Relaxed structures: In2SeI4

In In2SeI4, every I atom was replaced by Cl or Br. Each began in the structure of In2SeI4, and the atoms and the lattice relaxed within its symmetry.

In2SeI4 (I4/mmm), relaxed in HSE06 (our DFT code):
{"group": "I4/mmm", "cell": {"a": 8.112, "c": 9.046}, "sites": [["I", "8h", 0.2436, 0.2436, 0], ["In", "4d", 0, 0.5, 0.25], ["Se", "2a", 0, 0, 0]]}

In2SeI4 (I4/mmm), relaxed in LDA (VASP):
{"group": "I4/mmm", "cell": {"a": 7.743, "c": 8.403}, "sites": [["I", "8h", 0.2457, 0.2457, 0.5], ["In", "4d", 0, 0.5, 0.25], ["Se", "2a", 0, 0, 0]]}

In2SeI4 (I4/mmm), relaxed in LAK (VASP):
{"group": "I4/mmm", "cell": {"a": 8.245, "c": 9.289}, "sites": [["I", "8h", 0.2448, 0.2448, 0], ["In", "4d", 0, 0.5, 0.25], ["Se", "2a", 0, 0, 0]]}

In2SeI4 (I4/mmm), relaxed in rev-vdW-DF2 (CP2K):
{"group": "I4/mmm", "cell": {"a": 8.058, "c": 8.83}, "sites": [["I", "8h", 0.2485, 0.2485, 0.5], ["In", "4d", 0, 0.5, 0.25], ["Se", "2a", 0, 0, 0]]}

In2SeCl4 (I4/mmm), relaxed in PBEsol (Quantum ESPRESSO):
{"group": "I4/mmm", "cell": {"a": 7.095, "c": 8.146}, "sites": [["Cl", "8h", 0.2436, 0.2436, 0], ["In", "4d", 0, 0.5, 0.25], ["Se", "2a", 0, 0, 0]]}

In2SeCl4 (I4/mmm), relaxed in r2SCAN (our DFT code):
{"group": "I4/mmm", "cell": {"a": 7.209, "c": 8.365}, "sites": [["Cl", "8h", 0.2416, 0.2416, 0], ["In", "4d", 0, 0.5, 0.25], ["Se", "2a", 0, 0, 0]]}

In2SeCl4 (I4/mmm), relaxed in LDA (VASP):
{"group": "I4/mmm", "cell": {"a": 6.925, "c": 7.977}, "sites": [["Cl", "8h", 0.2486, 0.2486, 0], ["In", "4d", 0, 0.5, 0.25], ["Se", "2a", 0, 0, 0]]}

In2SeCl4 (I4/mmm), relaxed in rev-vdW-DF2 (CP2K):
{"group": "I4/mmm", "cell": {"a": 7.15, "c": 8.432}, "sites": [["Cl", "8h", 0.2464, 0.2464, 0], ["In", "4d", 0, 0.5, 0.25], ["Se", "2a", 0, 0, 0]]}

In2SeBr4 (I4/mmm), relaxed in PBEsol (Quantum ESPRESSO):
{"group": "I4/mmm", "cell": {"a": 7.412, "c": 8.322}, "sites": [["Br", "8h", 0.2476, 0.2476, 0], ["In", "4d", 0, 0.5, 0.25], ["Se", "2a", 0, 0, 0]]}

In2SeBr4 (I4/mmm), relaxed in r2SCAN (our DFT code):
{"group": "I4/mmm", "cell": {"a": 7.559, "c": 8.557}, "sites": [["Br", "8h", 0.2447, 0.2447, 0], ["In", "4d", 0, 0.5, 0.25], ["Se", "2a", 0, 0, 0]]}

In2SeBr4 (I4/mmm), relaxed in LDA (VASP):
{"group": "I4/mmm", "cell": {"a": 7.265, "c": 8.119}, "sites": [["Br", "8h", 0.2483, 0.2483, 0.5], ["In", "4d", 0, 0.5, 0.25], ["Se", "2a", 0, 0, 0]]}

In2SeBr4 (I4/mmm), relaxed in LAK (VASP):
{"group": "I4/mmm", "cell": {"a": 7.619, "c": 8.938}, "sites": [["Br", "8h", 0.245, 0.245, 0], ["In", "4d", 0, 0.5, 0.25], ["Se", "2a", 0, 0, 0]]}

In2SeBr4 (I4/mmm), relaxed in rev-vdW-DF2 (CP2K):
{"group": "I4/mmm", "cell": {"a": 7.514, "c": 8.566}, "sites": [["Br", "8h", 0.2496, 0.2496, 0], ["In", "4d", 0, 0.5, 0.25], ["Se", "2a", 0, 0, 0]]}
